Relaxed structures: NaCl

One point defect at a time was put into NaCl: Na vacancy; Cu interstitial. The perfect cell has 32 atoms. Its lattice was held, and the atoms relaxed.

A neutral Na vacancy in NaCl (Fm-3m), 32-atom cell, relaxed in PBE (Quantum ESPRESSO):
31
Lattice="-8.0631 0 -5.7015 -8.0631 0 5.7015 0 8.0631 5.7015" pbc="T T T"
Cl -10.078 2.014 -0.004
Cl -6.047 2.014 -0.005
Na -8.062 4.089 -0.006
Na -14.141 1.984 2.805
Na -1.986 1.986 2.805
Cl -12.095 4.03 2.846
Cl -8.062 4.028 2.846
Cl -4.032 4.031 2.846
Na -10.048 6.075 2.803
Na -6.078 6.074 2.803
Na -10.049 1.985 2.888
Na -6.075 1.985 2.887
Na -1.988 6.075 2.889
Cl -8.064 8.06 2.952
Cl -10.153 2.091 5.697
Cl -5.973 2.089 5.699
Na -12.097 4.032 5.699
Na -8.062 3.972 5.695
Na -4.03 4.03 5.697
Cl -14.039 5.977 5.696
Cl -10.079 6.046 5.696
Cl -6.046 6.046 5.696
Cl -2.088 5.971 5.697
Na -12.153 8.06 5.696
Na -8.061 8.062 5.696
Na -3.97 8.061 5.696
Cl -8.063 8.059 8.442
Cl -8.064 4.029 8.547
Cl -12.094 8.061 8.548
Cl -4.031 8.062 8.547
Na -6.075 6.073 8.588

A neutral Cu interstitial in NaCl (Fm-3m), 32-atom cell, relaxed in PBE (Quantum ESPRESSO):
{"group": "I-43m", "cell": {"a": 11.403}, "sites": [["Cl", "8c", 0.1294, 0.1294, 0.8706], ["Cl", "24g", 0.1205, 0.3741, 0.6259], ["Cu", "2a", 0, 0, 0], ["Na", "8c", 0.1409, 0.1409, 0.1409], ["Na", "24g", 0.1231, 0.1231, 0.6246]]}
